Crystal record: Pb3GeSe8 (P2/m)

This crystal was modelled from Sn3GeSe8 (P2/m; itself made from SnSe2 by substitution) by replacing Sn by Pb.

Method
Our DFT code relaxed the cell in rVV10, with our DFT code's soft PAW datasets, plane waves to 420 eV, Gaussian smearing of 0.1 eV. That geometry also served for MS0 (VASP).

Computing times, on virtual CPUs of a shared Intel Xeon server
Method | k-points | One run
rVV10 (our DFT code) | 5×8×3 | 3.2 min on 1 CPU
MS0 (VASP) | 5×8×3 | not given
r2SCAN+rVV10 (our DFT code) | 5×8×3 | 70 s on 2 CPUs
HSE06 (our DFT code) | 3×5×2 | 2.5 min on 2 CPUs
HSEsol (VASP) | 3×5×2 | not given
One run is the wall time to compute the 12-atom cell from scratch, at fixed geometry with those k-points, plus any analysis of its bands, orbitals and charges, which differs between methods.

The cell's proportions changed by 30% as it relaxed. A machine-learned potential finds that this structure, once disturbed, distorts and gains at least 45 meV per atom. MS0 is the first meta-GGA “made simple”. The density of states is a broadened average over interpolated bands, and can be 20% or more from the value at the Fermi level itself. The geometry comes from the rVV10 functional, which tends to make lattice constants too large, by up to about 3%.

Structure
The crystal is monoclinic (P2/m). Its primitive cell in JSON:
{"lattice_angstrom": [[7.4624, 0.0, 0.4218], [0.0, 4.1086, 0.0], [0.7701, 0.0, 10.6065]], "species": ["Ge", "Se", "Se", "Se", "Se", "Se", "Se", "Se", "Se", "Pb", "Pb", "Pb"], "fractional": [[0.0, 0.0, 0.0], [0.186, 0.5, 0.3367], [0.2932, 0.0, 0.155], [0.1665, 0.5, 0.8546], [0.3068, 0.0, 0.67], [0.6932, 0.0, 0.33], [0.8335, 0.5, 0.1454], [0.7068, 0.0, 0.845], [0.814, 0.5, 0.6633], [0.0, 0.0, 0.5], [0.5, 0.5, 0.0], [0.5, 0.5, 0.5]]}

Properties
Property | rVV10 | MS0
Formation energy (eV/atom) | −0.111 | n/a
Volume per atom (Å³) | 26.99 | n/a
Density of states within 0.4 eV of E_F (states/eV per atom) | 0.58 | 0.49

It has no band gap in rVV10, and the states at the Fermi level are mainly Se p.

Stability
At 0 K, rVV10 finds it unstable, with imaginary vibration at the zone centre (down to 139i cm⁻¹).